CsGaTe2 (P42/m)

This crystal was modelled from CsGaSe2 (P-1) by replacing Se by Te, then relaxing it anew from a structure of space group P42/m.

Structure relaxed by PBEsol in our DFT code. Also run on that structure: the hybrid HSE06 (our DFT code). Relaxed separately: r2SCAN (our DFT code) and vdW-DF3-opt2 (Quantum ESPRESSO).

Computing times, on virtual CPUs of a shared AMD EPYC server
Method | k-points | One run
PBEsol (our DFT code) | 3×3×4 | 19 s on 1 CPU
vdW-DF3-opt2 (Quantum ESPRESSO) | 3×3×4 | not given
r2SCAN (our DFT code) | 3×3×4 | 30 s on 1 CPU
HSE06 (our DFT code) | 2×2×3 | 59 s on 1 CPU
One run is the wall time to compute the 8-atom cell from scratch, at fixed geometry with those k-points, plus any analysis of its bands, orbitals and charges, which differs between methods. Semilocal runs correct the energies, forces and stresses of HSE06 (our DFT code) for a coarse k-mesh, and a single run's time leaves them out.

Spin-orbit coupling is left out of the properties listed below, though the crystal holds Te. vdW-DF3-opt2 is a nonlocal van der Waals functional of the third generation, whose exchange and kernel were fitted together to molecular dimers. vdW-DF3-opt2 typically makes a semiconductor's gap 1.2 eV too narrow. The HSE06 k-mesh is coarse, which can put its gap about 0.05 eV off.

The crystal is tetragonal (P42/m). Its primitive cell in POSCAR format:
CsGaTe2
1.0
7.9049 0 0
0 7.9049 0
0 0 6.6195
Ga Te Cs
2 4 2
Direct
0 0 0.25
0 0 0.75
0.246 0.0794 0
0.754 0.9206 0
0.9206 0.246 0.5
0.0794 0.754 0.5
0 0.5 0
0.5 0 0.5

Cs has 8 Te at 3.85 to 4.98 Å; Ga has 4 Te at 2.63 Å.

At 0 K, PBEsol finds a vibration that is very soft or unstable, though local-orbital LDA in the program SIESTA finds no imaginary vibration at the zone centre. In PBEsol another structure, of space group C2/c, lies 44 meV/atom lower.

Property | PBEsol | HSE06 | r2SCAN | vdW-DF3-opt2
Band gap (eV) | 1.36 | 2.20 | 1.78 | 1.26
Formation energy (eV/atom) | −0.653 | n/a | −0.842 | −0.649
Volume per atom (Å³) | 51.70 | n/a | 55.46 | 51.89
Bulk modulus (GPa) | 7 | n/a | 6 | n/a
Harmonic-mean electron mass (m_e) | 0.586 | 0.567 | 0.683 | 0.587
Harmonic-mean hole mass (m_e) | 1.73 | 1.75 | 1.65 | 2.05
Mean electronic permittivity | 4.15 | n/a | 3.57 | n/a

In PBEsol the gap is indirect; the valence edge is mainly Te p; the conduction edge is mainly Te p and Ga s. Local-orbital LDA in the program SIESTA disagrees on the volume per atom, giving 47.15 Å³.